Relaxed structures: BaSnO2

Films of BaSnO2 with (010) faces were cut to different thicknesses. Each has the bulk's composition, and bare surfaces. Indices refer to the conventional cell of the ordered crystal (P21/c). The in-plane lattice was held at the bulk's, and all atoms relaxed.

The (010) surface of BaSnO2 (P21/c), 5.5 Å film, relaxed in PBEsol (VASP):
8
Lattice="5.4573 -0.0001 0 -0.2405 5.211 0 0 0 15.7319" pbc="T T F"
Ba 1.156 5.1 6.465
Sn 3.935 2.582 6.606
O 3.98 4.631 6.811
O 0.504 2.314 7.126
O 3.233 2.314 8.605
O 1.251 4.631 8.921
Sn 1.206 2.582 9.126
Ba 3.885 5.1 9.267

The (010) surface of BaSnO2 (P21/c), 10.9 Å film, relaxed in PBEsol (VASP):
16
Lattice="5.4573 -0.0001 0 -0.2405 5.211 0 0 0 21.1951" pbc="T T F"
Sn 3.991 2.593 6.482
Ba 1.207 5.113 6.485
O 4.017 4.63 6.723
O 0.552 2.357 7.074
O 3.236 2.276 8.444
O 1.26 4.599 9.048
Sn 1.256 2.533 9.069
Ba 3.909 5.101 9.247
Ba 1.308 0.11 11.949
O 3.957 0.612 12.147
Sn 3.961 2.678 12.126
O 1.981 2.935 12.751
O 4.665 2.854 14.121
O 1.2 0.581 14.472
Ba 4.01 0.098 14.71
Sn 1.226 2.618 14.713

The (010) surface of BaSnO2 (P21/c), 16.4 Å film, relaxed in PBEsol (VASP):
24
Lattice="5.4573 -0.0001 0 -0.2405 5.211 0 0 0 26.6583" pbc="T T F"
Sn 3.983 2.597 6.458
Ba 1.198 5.121 6.486
O 4.006 4.634 6.693
O 0.539 2.365 7.074
O 3.217 2.28 8.416
Sn 1.249 2.533 9.068
O 1.245 4.6 9.074
Ba 3.898 5.109 9.225
Ba 1.292 0.097 11.942
O 3.951 0.605 12.049
Sn 3.923 2.665 12.016
O 1.941 2.865 12.682
O 4.669 2.865 13.976
O 1.222 0.605 14.61
Sn 1.194 2.665 14.642
Ba 4.021 0.097 14.716
Ba 1.17 5.109 17.433
Sn 3.978 2.533 17.59
O 3.974 4.6 17.585
O 0.489 2.28 18.242
O 3.267 2.365 19.584
O 1.277 4.634 19.966
Sn 1.255 2.598 20.2
Ba 3.926 5.12 20.172
